Relaxed structures: Ti12CO3N2

Hydrostatic pressure was applied to Ti12CO3N2. The atoms and the lattice relaxed at each pressure.

Ti12CO3N2 (Cmm2), relaxed in r2SCAN+rVV10:
{"group": "Cmm2", "cell": {"a": 6.983, "b": 6.992, "c": 9.056}, "sites": [["C", "2b", 0, 0.5, 0.834], ["N", "2a", 0, 0, 0.9991], ["N", "2b", 0, 0.5, 0.499], ["O", "2a", 0, 0, 0.3339], ["O", "2a", 0, 0, 0.6667], ["O", "2b", 0, 0.5, 0.1673], ["Ti", "4d", 0.2023, 0.5, 0.6632], ["Ti", "4d", 0.2054, 0.5, 0.3346], ["Ti", "4d", 0.2055, 0.5, 0.0029], ["Ti", "4e", 0, 0.2037, 0.166], ["Ti", "4e", 0, 0.2046, 0.834], ["Ti", "4e", 0, 0.2091, 0.4993]]}

Ti12CO3N2 (Cmm2), relaxed in HSE06:
{"group": "Cmm2", "cell": {"a": 6.963, "b": 6.973, "c": 9.018}, "sites": [["C", "2b", 0, 0.5, 0.8339], ["N", "2a", 0, 0, 0.9984], ["N", "2b", 0, 0.5, 0.4992], ["O", "2a", 0, 0, 0.3342], ["O", "2a", 0, 0, 0.6673], ["O", "2b", 0, 0.5, 0.1673], ["Ti", "4d", 0.2011, 0.5, 0.6631], ["Ti", "4d", 0.2041, 0.5, 0.3348], ["Ti", "4d", 0.2044, 0.5, 0.0029], ["Ti", "4e", 0, 0.2022, 0.1654], ["Ti", "4e", 0, 0.205, 0.8342], ["Ti", "4e", 0, 0.2086, 0.4994]]}

Ti12CO3N2 (Cmm2), at 2.5 GPa, relaxed in r2SCAN:
{"group": "Cmm2", "cell": {"a": 6.969, "b": 6.978, "c": 9.04}, "sites": [["C", "2b", 0, 0.5, 0.834], ["N", "2a", 0, 0, 0.9991], ["N", "2b", 0, 0.5, 0.499], ["O", "2a", 0, 0, 0.3339], ["O", "2a", 0, 0, "2/3"], ["O", "2b", 0, 0.5, 0.1673], ["Ti", "4d", 0.2024, 0.5, 0.6633], ["Ti", "4d", 0.2055, 0.5, 0.3345], ["Ti", "4d", 0.2056, 0.5, 0.0029], ["Ti", "4e", 0, 0.2038, 0.1659], ["Ti", "4e", 0, 0.2047, 0.834], ["Ti", "4e", 0, 0.2092, 0.4994]]}

Ti12CO3N2 (Cmm2), at 2.5 GPa, relaxed in PBEsol:
{"group": "Cmm2", "cell": {"a": 6.925, "b": 6.926, "c": 8.978}, "sites": [["C", "2b", 0, 0.5, 0.8339], ["N", "2a", 0, 0, 0.9998], ["N", "2b", 0, 0.5, 0.4991], ["O", "2a", 0, 0, 0.3335], ["O", "2a", 0, 0, 0.6663], ["O", "2b", 0, 0.5, 0.1673], ["Ti", "4d", 0.2027, 0.5, 0.6634], ["Ti", "4d", 0.2051, 0.5, 0.3345], ["Ti", "4d", 0.2055, 0.5, 0.0027], ["Ti", "4e", 0, 0.2037, 0.834], ["Ti", "4e", 0, 0.2038, 0.1662], ["Ti", "4e", 0, 0.2084, 0.4993]]}

Ti12CO3N2 (Cmm2), at 2.5 GPa, relaxed in r2SCAN+rVV10:
{"group": "Cmm2", "cell": {"a": 6.955, "b": 6.963, "c": 9.023}, "sites": [["C", "2b", 0, 0.5, 0.834], ["N", "2a", 0, 0, 0.9992], ["N", "2b", 0, 0.5, 0.499], ["O", "2a", 0, 0, 0.3339], ["O", "2a", 0, 0, 0.6666], ["O", "2b", 0, 0.5, 0.1673], ["Ti", "4d", 0.2026, 0.5, 0.6632], ["Ti", "4d", 0.2056, 0.5, 0.3345], ["Ti", "4d", 0.2056, 0.5, 0.003], ["Ti", "4e", 0, 0.2039, 0.1661], ["Ti", "4e", 0, 0.2046, 0.8339], ["Ti", "4e", 0, 0.209, 0.4993]]}

Ti12CO3N2 (Cmm2), at 2.5 GPa, relaxed in HSE06:
{"group": "Cmm2", "cell": {"a": 6.935, "b": 6.944, "c": 8.988}, "sites": [["C", "2b", 0, 0.5, 0.8339], ["N", "2a", 0, 0, 0.9985], ["N", "2b", 0, 0.5, 0.4992], ["O", "2a", 0, 0, 0.3341], ["O", "2a", 0, 0, 0.6672], ["O", "2b", 0, 0.5, 0.1673], ["Ti", "4d", 0.2014, 0.5, 0.6631], ["Ti", "4d", 0.2043, 0.5, 0.3347], ["Ti", "4d", 0.2045, 0.5, 0.0029], ["Ti", "4e", 0, 0.2025, 0.1655], ["Ti", "4e", 0, 0.205, 0.8341], ["Ti", "4e", 0, 0.2085, 0.4994]]}

Ti12CO3N2 (Cmm2), at 5 GPa, relaxed in r2SCAN:
{"group": "Cmm2", "cell": {"a": 6.942, "b": 6.95, "c": 9.008}, "sites": [["C", "2b", 0, 0.5, 0.834], ["N", "2a", 0, 0, 0.9992], ["N", "2b", 0, 0.5, 0.499], ["O", "2a", 0, 0, 0.3339], ["O", "2a", 0, 0, 0.6666], ["O", "2b", 0, 0.5, 0.1674], ["Ti", "4d", 0.2027, 0.5, 0.6633], ["Ti", "4d", 0.2057, 0.5, 0.3345], ["Ti", "4d", 0.2057, 0.5, 0.0029], ["Ti", "4e", 0, 0.204, 0.166], ["Ti", "4e", 0, 0.2047, 0.8339], ["Ti", "4e", 0, 0.2091, 0.4994]]}

Ti12CO3N2 (Cmm2), at 5 GPa, relaxed in PBEsol:
{"group": "Cmm2", "cell": {"a": 6.898, "b": 6.899, "c": 8.946}, "sites": [["C", "2b", 0, 0.5, 0.8338], ["N", "2a", 0, 0, 0.9999], ["N", "2b", 0, 0.5, 0.4991], ["O", "2a", 0, 0, 0.3335], ["O", "2a", 0, 0, 0.6663], ["O", "2b", 0, 0.5, 0.1674], ["Ti", "4d", 0.203, 0.5, 0.6634], ["Ti", "4d", 0.2053, 0.5, 0.3344], ["Ti", "4d", 0.2056, 0.5, 0.0027], ["Ti", "4e", 0, 0.2038, 0.8339], ["Ti", "4e", 0, 0.204, 0.1663], ["Ti", "4e", 0, 0.2084, 0.4993]]}

Ti12CO3N2 (Cmm2), at 5 GPa, relaxed in r2SCAN+rVV10:
{"group": "Cmm2", "cell": {"a": 6.928, "b": 6.936, "c": 8.99}, "sites": [["C", "2b", 0, 0.5, 0.834], ["N", "2a", 0, 0, 0.9992], ["N", "2b", 0, 0.5, 0.499], ["O", "2a", 0, 0, 0.3338], ["O", "2a", 0, 0, 0.6666], ["O", "2b", 0, 0.5, 0.1674], ["Ti", "4d", 0.2029, 0.5, 0.6632], ["Ti", "4d", 0.2057, 0.5, 0.3344], ["Ti", "4d", 0.2058, 0.5, 0.003], ["Ti", "4e", 0, 0.2042, 0.1661], ["Ti", "4e", 0, 0.2046, 0.8338], ["Ti", "4e", 0, 0.209, 0.4993]]}

Ti12CO3N2 (Cmm2), at 5 GPa, relaxed in HSE06:
{"group": "Cmm2", "cell": {"a": 6.909, "b": 6.917, "c": 8.958}, "sites": [["C", "2b", 0, 0.5, 0.8339], ["N", "2a", 0, 0, 0.9986], ["N", "2b", 0, 0.5, 0.4992], ["O", "2a", 0, 0, 0.3341], ["O", "2a", 0, 0, 0.6672], ["O", "2b", 0, 0.5, 0.1673], ["Ti", "4d", 0.2017, 0.5, 0.6631], ["Ti", "4d", 0.2045, 0.5, 0.3347], ["Ti", "4d", 0.2047, 0.5, 0.0029], ["Ti", "4e", 0, 0.2028, 0.1656], ["Ti", "4e", 0, 0.205, 0.8341], ["Ti", "4e", 0, 0.2085, 0.4995]]}

Ti12CO3N2 (Cmm2), at 7.5 GPa, relaxed in r2SCAN:
{"group": "Cmm2", "cell": {"a": 6.916, "b": 6.924, "c": 8.976}, "sites": [["C", "2b", 0, 0.5, 0.834], ["N", "2a", 0, 0, 0.9993], ["N", "2b", 0, 0.5, 0.499], ["O", "2a", 0, 0, 0.3338], ["O", "2a", 0, 0, 0.6665], ["O", "2b", 0, 0.5, 0.1674], ["Ti", "4d", 0.2029, 0.5, 0.6633], ["Ti", "4d", 0.2058, 0.5, 0.003], ["Ti", "4d", 0.2058, 0.5, 0.3344], ["Ti", "4e", 0, 0.2042, 0.1661], ["Ti", "4e", 0, 0.2048, 0.8338], ["Ti", "4e", 0, 0.2091, 0.4994]]}

Ti12CO3N2 (Cmm2), at 7.5 GPa, relaxed in PBEsol:
{"group": "Cmm2", "cell": {"a": 6.873, "b": 6.874, "c": 8.915}, "sites": [["C", "2b", 0, 0.5, 0.8338], ["N", "2a", 0, 0, 0.9999], ["N", "2b", 0, 0.5, 0.4991], ["O", "2a", 0, 0, 0.3334], ["O", "2a", 0, 0, 0.6662], ["O", "2b", 0, 0.5, 0.1674], ["Ti", "4d", 0.2032, 0.5, 0.6635], ["Ti", "4d", 0.2055, 0.5, 0.3343], ["Ti", "4d", 0.2057, 0.5, 0.0028], ["Ti", "4e", 0, 0.2038, 0.8338], ["Ti", "4e", 0, 0.2043, 0.1664], ["Ti", "4e", 0, 0.2083, 0.4993]]}

Ti12CO3N2 (Cmm2), at 7.5 GPa, relaxed in r2SCAN+rVV10:
{"group": "Cmm2", "cell": {"a": 6.903, "b": 6.91, "c": 8.96}, "sites": [["C", "2b", 0, 0.5, 0.834], ["N", "2a", 0, 0, 0.9993], ["N", "2b", 0, 0.5, 0.499], ["O", "2a", 0, 0, 0.3338], ["O", "2a", 0, 0, 0.6665], ["O", "2b", 0, 0.5, 0.1674], ["Ti", "4d", 0.2031, 0.5, 0.6633], ["Ti", "4d", 0.2059, 0.5, 0.003], ["Ti", "4d", 0.2059, 0.5, 0.3344], ["Ti", "4e", 0, 0.2044, 0.1662], ["Ti", "4e", 0, 0.2047, 0.8338], ["Ti", "4e", 0, 0.209, 0.4993]]}

Ti12CO3N2 (Cmm2), at 7.5 GPa, relaxed in HSE06:
{"group": "Cmm2", "cell": {"a": 6.884, "b": 6.892, "c": 8.929}, "sites": [["C", "2b", 0, 0.5, 0.8339], ["N", "2a", 0, 0, 0.9986], ["N", "2b", 0, 0.5, 0.4992], ["O", "2a", 0, 0, 0.334], ["O", "2a", 0, 0, 0.6671], ["O", "2b", 0, 0.5, 0.1674], ["Ti", "4d", 0.2019, 0.5, 0.6632], ["Ti", "4d", 0.2047, 0.5, 0.3346], ["Ti", "4d", 0.2048, 0.5, 0.0029], ["Ti", "4e", 0, 0.203, 0.1657], ["Ti", "4e", 0, 0.205, 0.834], ["Ti", "4e", 0, 0.2085, 0.4995]]}

Ti12CO3N2 (Cmm2), at 10 GPa, relaxed in r2SCAN:
{"group": "Cmm2", "cell": {"a": 6.892, "b": 6.899, "c": 8.946}, "sites": [["C", "2b", 0, 0.5, 0.834], ["N", "2a", 0, 0, 0.9993], ["N", "2b", 0, 0.5, 0.499], ["O", "2a", 0, 0, 0.3338], ["O", "2a", 0, 0, 0.6665], ["O", "2b", 0, 0.5, 0.1674], ["Ti", "4d", 0.2031, 0.5, 0.6633], ["Ti", "4d", 0.2059, 0.5, 0.003], ["Ti", "4d", 0.206, 0.5, 0.3343], ["Ti", "4e", 0, 0.2044, 0.1662], ["Ti", "4e", 0, 0.2048, 0.8338], ["Ti", "4e", 0, 0.209, 0.4994]]}

Ti12CO3N2 (Cmm2), at 10 GPa, relaxed in PBEsol:
{"group": "Cmm2", "cell": {"a": 6.849, "b": 6.849, "c": 8.886}, "sites": [["C", "2b", 0, 0.5, 0.1662], ["N", "2a", 0, 0, 0], ["N", "2b", 0, 0.5, 0.5009], ["O", "2a", 0, 0, 0.3338], ["O", "2a", 0, 0, 0.6666], ["O", "2b", 0, 0.5, 0.8325], ["Ti", "4d", 0.2038, 0, 0.1662], ["Ti", "4d", 0.2044, 0, 0.8336], ["Ti", "4d", 0.2083, 0, 0.5007], ["Ti", "4e", 0, 0.2942, 0.9972], ["Ti", "4e", 0, 0.2943, 0.6657], ["Ti", "4e", 0, 0.2966, 0.3365]]}

Ti12CO3N2 (Cmm2), at 10 GPa, relaxed in r2SCAN+rVV10:
{"group": "Cmm2", "cell": {"a": 6.879, "b": 6.886, "c": 8.93}, "sites": [["C", "2b", 0, 0.5, 0.834], ["N", "2a", 0, 0, 0.9994], ["N", "2b", 0, 0.5, 0.499], ["O", "2a", 0, 0, 0.3338], ["O", "2a", 0, 0, 0.6665], ["O", "2b", 0, 0.5, 0.1674], ["Ti", "4d", 0.2033, 0.5, 0.6633], ["Ti", "4d", 0.2059, 0.5, 0.0031], ["Ti", "4d", 0.206, 0.5, 0.3343], ["Ti", "4e", 0, 0.2045, 0.1663], ["Ti", "4e", 0, 0.2047, 0.8337], ["Ti", "4e", 0, 0.2089, 0.4993]]}

Ti12CO3N2 (Cmm2), at 10 GPa, relaxed in HSE06:
{"group": "Cmm2", "cell": {"a": 6.861, "b": 6.868, "c": 8.9}, "sites": [["C", "2b", 0, 0.5, 0.8339], ["N", "2a", 0, 0, 0.9987], ["N", "2b", 0, 0.5, 0.4992], ["O", "2a", 0, 0, 0.334], ["O", "2a", 0, 0, 0.667], ["O", "2b", 0, 0.5, 0.1674], ["Ti", "4d", 0.2021, 0.5, 0.6632], ["Ti", "4d", 0.2049, 0.5, 0.3345], ["Ti", "4d", 0.205, 0.5, 0.003], ["Ti", "4e", 0, 0.2032, 0.1658], ["Ti", "4e", 0, 0.205, 0.8339], ["Ti", "4e", 0, 0.2085, 0.4995]]}
